Relaxed structures: Ru4IrNi2

The amount of Pt in Ru4IrNi2 was varied, by putting it in place of one Ru atom (site 5 of 8) in cells of 42 and 14 atoms. In each cell the atoms and the lattice relaxed.

Ru4IrNi2 (P3m1), relaxed in r2SCAN (our DFT code):
{"group": "P3m1", "cell": {"a": 2.68, "c": 29.001}, "sites": [["Ir", "1b", "1/3", "2/3", 0.0354], ["Ir", "1c", "2/3", "1/3", 0.6834], ["Ni", "1b", "1/3", "2/3", 0.3173], ["Ni", "1c", "2/3", "1/3", 0.1058], ["Ni", "1c", "2/3", "1/3", 0.8277], ["Ni", "1c", "2/3", "1/3", 0.9645], ["Ru", "1b", "1/3", "2/3", 0.1758], ["Ru", "1b", "1/3", "2/3", 0.46], ["Ru", "1b", "1/3", "2/3", 0.6076], ["Ru", "1b", "1/3", "2/3", 0.7577], ["Ru", "1b", "1/3", "2/3", 0.8964], ["Ru", "1c", "2/3", "1/3", 0.2469], ["Ru", "1c", "2/3", "1/3", 0.3876], ["Ru", "1c", "2/3", "1/3", 0.5339]]}

Ru4IrNi2 (P3m1), relaxed in r2SCAN+rVV10 (our DFT code):
{"group": "P3m1", "cell": {"a": 2.672, "c": 28.923}, "sites": [["Ir", "1b", "1/3", "2/3", 0.0354], ["Ir", "1c", "2/3", "1/3", 0.6834], ["Ni", "1b", "1/3", "2/3", 0.3172], ["Ni", "1c", "2/3", "1/3", 0.1057], ["Ni", "1c", "2/3", "1/3", 0.8277], ["Ni", "1c", "2/3", "1/3", 0.9646], ["Ru", "1b", "1/3", "2/3", 0.1757], ["Ru", "1b", "1/3", "2/3", 0.46], ["Ru", "1b", "1/3", "2/3", 0.6077], ["Ru", "1b", "1/3", "2/3", 0.7578], ["Ru", "1b", "1/3", "2/3", 0.8965], ["Ru", "1c", "2/3", "1/3", 0.2469], ["Ru", "1c", "2/3", "1/3", 0.3875], ["Ru", "1c", "2/3", "1/3", 0.5339]]}

Ru4IrNi2 (P3m1), relaxed in HSEsol (our DFT code):
{"group": "P3m1", "cell": {"a": 2.651, "c": 28.557}, "sites": [["Ir", "1b", "1/3", "2/3", 0.0358], ["Ir", "1c", "2/3", "1/3", 0.6833], ["Ni", "1b", "1/3", "2/3", 0.3173], ["Ni", "1c", "2/3", "1/3", 0.1055], ["Ni", "1c", "2/3", "1/3", 0.8279], ["Ni", "1c", "2/3", "1/3", 0.9648], ["Ru", "1b", "1/3", "2/3", 0.176], ["Ru", "1b", "1/3", "2/3", 0.4599], ["Ru", "1b", "1/3", "2/3", 0.607], ["Ru", "1b", "1/3", "2/3", 0.7575], ["Ru", "1b", "1/3", "2/3", 0.8967], ["Ru", "1c", "2/3", "1/3", 0.2467], ["Ru", "1c", "2/3", "1/3", 0.3879], ["Ru", "1c", "2/3", "1/3", 0.5338]]}

Pt substituting for Ru (site 5 of 8) in Ru4IrNi2 (P3m1), 4.17% Pt, relaxed in r2SCAN (our DFT code):
{"group": "P31m", "cell": {"a": 4.648, "c": 29.019}, "sites": [["Ir", "1a", 0, 0, 0.6839], ["Ir", "2b", "1/3", "2/3", 0.6841], ["Ir", "3c", 0, 0.6666, 0.0355], ["Ni", "1a", 0, 0, 0.1056], ["Ni", "1a", 0, 0, 0.8281], ["Ni", "1a", 0, 0, 0.9651], ["Ni", "2b", "1/3", "2/3", 0.1056], ["Ni", "2b", "1/3", "2/3", 0.8282], ["Ni", "2b", "1/3", "2/3", 0.965], ["Ni", "3c", 0, 0.6663, 0.3167], ["Pt", "1a", 0, 0, 0.5339], ["Ru", "1a", 0, 0, 0.2465], ["Ru", "1a", 0, 0, 0.387], ["Ru", "2b", "1/3", "2/3", 0.2465], ["Ru", "2b", "1/3", "2/3", 0.3867], ["Ru", "2b", "1/3", "2/3", 0.534], ["Ru", "3c", 0, 0.6637, 0.6089], ["Ru", "3c", 0, 0.6651, 0.4584], ["Ru", "3c", 0, 0.6665, 0.7582], ["Ru", "3c", 0, 0.6666, 0.1754], ["Ru", "3c", 0, 0.6668, 0.8969]]}

Pt substituting for Ru (site 5 of 8) in Ru4IrNi2 (P3m1), 4.17% Pt, relaxed in PBEsol (our DFT code):
{"group": "P31m", "cell": {"a": 4.626, "c": 28.964}, "sites": [["Ir", "1a", 0, 0, 0.6837], ["Ir", "2b", "1/3", "2/3", 0.6839], ["Ir", "3c", 0, 0.6666, 0.0355], ["Ni", "1a", 0, 0, 0.1057], ["Ni", "1a", 0, 0, 0.8279], ["Ni", "1a", 0, 0, 0.965], ["Ni", "2b", "1/3", "2/3", 0.1057], ["Ni", "2b", "1/3", "2/3", 0.8279], ["Ni", "2b", "1/3", "2/3", 0.9649], ["Ni", "3c", 0, 0.6664, 0.3169], ["Pt", "1a", 0, 0, 0.5339], ["Ru", "1a", 0, 0, 0.2467], ["Ru", "1a", 0, 0, 0.3872], ["Ru", "2b", "1/3", "2/3", 0.2467], ["Ru", "2b", "1/3", "2/3", 0.387], ["Ru", "2b", "1/3", "2/3", 0.534], ["Ru", "3c", 0, 0.6641, 0.6088], ["Ru", "3c", 0, 0.6652, 0.4587], ["Ru", "3c", 0, 0.6666, 0.7579], ["Ru", "3c", 0, 0.6666, 0.1756], ["Ru", "3c", 0, 0.6668, 0.8967]]}

Pt substituting for Ru (site 5 of 8) in Ru4IrNi2 (P3m1), 4.17% Pt, relaxed in r2SCAN+rVV10 (our DFT code):
{"group": "P31m", "cell": {"a": 4.635, "c": 28.944}, "sites": [["Ir", "1a", 0, 0, 0.6839], ["Ir", "2b", "1/3", "2/3", 0.6841], ["Ir", "3c", 0, 0.6666, 0.0355], ["Ni", "1a", 0, 0, 0.1055], ["Ni", "1a", 0, 0, 0.8281], ["Ni", "1a", 0, 0, 0.9651], ["Ni", "2b", "1/3", "2/3", 0.1055], ["Ni", "2b", "1/3", "2/3", 0.8282], ["Ni", "2b", "1/3", "2/3", 0.965], ["Ni", "3c", 0, 0.6664, 0.3166], ["Pt", "1a", 0, 0, 0.5339], ["Ru", "1a", 0, 0, 0.2466], ["Ru", "1a", 0, 0, 0.3869], ["Ru", "2b", "1/3", "2/3", 0.2465], ["Ru", "2b", "1/3", "2/3", 0.3866], ["Ru", "2b", "1/3", "2/3", 0.534], ["Ru", "3c", 0, 0.6639, 0.6089], ["Ru", "3c", 0, 0.6652, 0.4585], ["Ru", "3c", 0, 0.6665, 0.7583], ["Ru", "3c", 0, 0.6666, 0.1753], ["Ru", "3c", 0, 0.6668, 0.8969]]}

Pt substituting for Ru (site 5 of 8) in Ru4IrNi2 (P3m1), 4.17% Pt, relaxed in HSE06 (our DFT code):
{"group": "P31m", "cell": {"a": 4.627, "c": 28.82}, "sites": [["Ir", "1a", 0, 0, 0.6835], ["Ir", "2b", "1/3", "2/3", 0.6839], ["Ir", "3c", 0, 0.6667, 0.0357], ["Ni", "1a", 0, 0, 0.1056], ["Ni", "1a", 0, 0, 0.8278], ["Ni", "1a", 0, 0, 0.9648], ["Ni", "2b", "1/3", "2/3", 0.1057], ["Ni", "2b", "1/3", "2/3", 0.828], ["Ni", "2b", "1/3", "2/3", 0.9648], ["Ni", "3c", 0, 0.6662, 0.3171], ["Pt", "1a", 0, 0, 0.5339], ["Ru", "1a", 0, 0, 0.2464], ["Ru", "1a", 0, 0, 0.3876], ["Ru", "2b", "1/3", "2/3", 0.2464], ["Ru", "2b", "1/3", "2/3", 0.3871], ["Ru", "2b", "1/3", "2/3", 0.534], ["Ru", "3c", 0, 0.6614, 0.6087], ["Ru", "3c", 0, 0.6647, 0.4583], ["Ru", "3c", 0, 0.6662, 0.7576], ["Ru", "3c", 0, 0.6665, 0.176], ["Ru", "3c", 0, 0.6669, 0.8968]]}

Pt substituting for Ru (site 5 of 8) in Ru4IrNi2 (P3m1), 4.17% Pt, relaxed in HSEsol (our DFT code):
{"group": "P31m", "cell": {"a": 4.596, "c": 28.593}, "sites": [["Ir", "1a", 0, 0, 0.6837], ["Ir", "2b", "1/3", "2/3", 0.6841], ["Ir", "3c", 0, 0.6667, 0.0357], ["Ni", "1a", 0, 0, 0.1055], ["Ni", "1a", 0, 0, 0.8281], ["Ni", "1a", 0, 0, 0.965], ["Ni", "2b", "1/3", "2/3", 0.1056], ["Ni", "2b", "1/3", "2/3", 0.8283], ["Ni", "2b", "1/3", "2/3", 0.9649], ["Ni", "3c", 0, 0.6663, 0.3168], ["Pt", "1a", 0, 0, 0.5338], ["Ru", "1a", 0, 0, 0.2464], ["Ru", "1a", 0, 0, 0.3872], ["Ru", "2b", "1/3", "2/3", 0.2463], ["Ru", "2b", "1/3", "2/3", 0.3867], ["Ru", "2b", "1/3", "2/3", 0.5339], ["Ru", "3c", 0, 0.6618, 0.6088], ["Ru", "3c", 0, 0.6647, 0.4582], ["Ru", "3c", 0, 0.6663, 0.7581], ["Ru", "3c", 0, 0.6665, 0.1758], ["Ru", "3c", 0, 0.6669, 0.897]]}

Pt substituting for Ru (site 5 of 8) in Ru4IrNi2 (P3m1), 12.5% Pt, relaxed in r2SCAN (our DFT code):
14
Lattice="2.6869 0 0 -1.3435 2.3269 0 0 0 29.1785" pbc="T T T"
Ir 0 1.551 1.033
Ni 1.343 0.776 3.071
Ru 0 1.551 5.095
Ru 1.343 0.776 7.156
Ni 0 1.551 9.194
Ru 1.343 0.776 11.227
Ru 0 1.551 13.277
Pt 1.343 0.776 15.585
Ru 0 1.551 17.873
Ir 1.343 0.776 20.016
Ru 0 1.551 22.174
Ni 1.343 0.776 24.195
Ru 0 1.551 26.191
Ni 1.343 0.776 28.164

Pt substituting for Ru (site 5 of 8) in Ru4IrNi2 (P3m1), 12.5% Pt, relaxed in PBEsol (our DFT code):
14
Lattice="2.674 0 0 -1.337 2.3158 0 0 0 29.1115" pbc="T T T"
Ir 0 1.544 1.031
Ni 1.337 0.772 3.069
Ru 0 1.544 5.091
Ru 1.337 0.772 7.146
Ni 0 1.544 9.181
Ru 1.337 0.772 11.212
Ru 0 1.544 13.26
Pt 1.337 0.772 15.549
Ru 0 1.544 17.821
Ir 1.337 0.772 19.96
Ru 0 1.544 22.11
Ni 1.337 0.772 24.13
Ru 0 1.544 26.123
Ni 1.337 0.772 28.096

Pt substituting for Ru (site 5 of 8) in Ru4IrNi2 (P3m1), 12.5% Pt, relaxed in LDA (VASP):
14
Lattice="2.6601 0 0 -1.3301 2.3038 0 0 0 28.8806" pbc="T T T"
Ir 0 1.536 1.024
Ni 1.33 0.768 3.048
Ru 0 1.536 5.046
Ru 1.33 0.768 7.087
Ni 0 1.536 9.099
Ru 1.33 0.768 11.107
Ru 0 1.536 13.14
Pt 1.33 0.768 15.418
Ru 0 1.536 17.678
Ir 1.33 0.768 19.813
Ru 0 1.536 21.957
Ni 1.33 0.768 23.953
Ru 0 1.536 25.924
Ni 1.33 0.768 27.872

Pt substituting for Ru (site 5 of 8) in Ru4IrNi2 (P3m1), 12.5% Pt, relaxed in r2SCAN+rVV10 (our DFT code):
14
Lattice="2.6789 0 0 -1.3395 2.32 0 0 0 29.095" pbc="T T T"
Ir 0 1.547 1.03
Ni 1.339 0.773 3.061
Ru 0 1.547 5.079
Ru 1.339 0.773 7.138
Ni 0 1.547 9.169
Ru 1.339 0.773 11.194
Ru 0 1.547 13.243
Pt 1.339 0.773 15.539
Ru 0 1.547 17.818
Ir 1.339 0.773 19.958
Ru 0 1.547 22.111
Ni 1.339 0.773 24.126
Ru 0 1.547 26.116
Ni 1.339 0.773 28.084

Pt substituting for Ru (site 5 of 8) in Ru4IrNi2 (P3m1), 12.5% Pt, relaxed in HSE06 (our DFT code):
14
Lattice="2.6776 0 0 -1.3388 2.3189 0 0 0 28.9461" pbc="T T T"
Ir 0 1.546 1.034
Ni 1.339 0.773 3.04
Ru 0 1.546 5.064
Ru 1.339 0.773 7.092
Ni 0 1.546 9.125
Ru 1.339 0.773 11.153
Ru 0 1.546 13.161
Pt 1.339 0.773 15.465
Ru 0 1.546 17.735
Ir 1.339 0.773 19.853
Ru 0 1.546 21.98
Ni 1.339 0.773 23.998
Ru 0 1.546 25.983
Ni 1.339 0.773 27.94

Pt substituting for Ru (site 5 of 8) in Ru4IrNi2 (P3m1), 12.5% Pt, relaxed in HSEsol (our DFT code):
14
Lattice="2.659 0 0 -1.3295 2.3028 0 0 0 28.7195" pbc="T T T"
Ir 0 1.535 1.025
Ni 1.329 0.768 3.015
Ru 0 1.535 5.017
Ru 1.329 0.768 7.037
Ni 0 1.535 9.048
Ru 1.329 0.768 11.056
Ru 0 1.535 13.057
Pt 1.329 0.768 15.341
Ru 0 1.535 17.594
Ir 1.329 0.768 19.702
Ru 0 1.535 21.819
Ni 1.329 0.768 23.818
Ru 0 1.535 25.784
Ni 1.329 0.768 27.724
